Relaxed structures: Al3As2Sb

In Al3As2Sb, a fraction x of the Sb atoms was replaced by P. Every composition used one cell of 12 atoms with 2 of these sites, and the atoms and the lattice relaxed.

Al3As2P (Imm2), relaxed in PBE (VASP):
{"group": "Imm2", "cell": {"a": 3.998, "b": 11.995, "c": 5.654}, "sites": [["Al", "2b", 0, 0.5, 0.9885], ["Al", "4d", 0, 0.1621, 0.0058], ["As", "4d", 0, 0.3341, 0.2494], ["P", "2a", 0, 0, 0.2511]]}
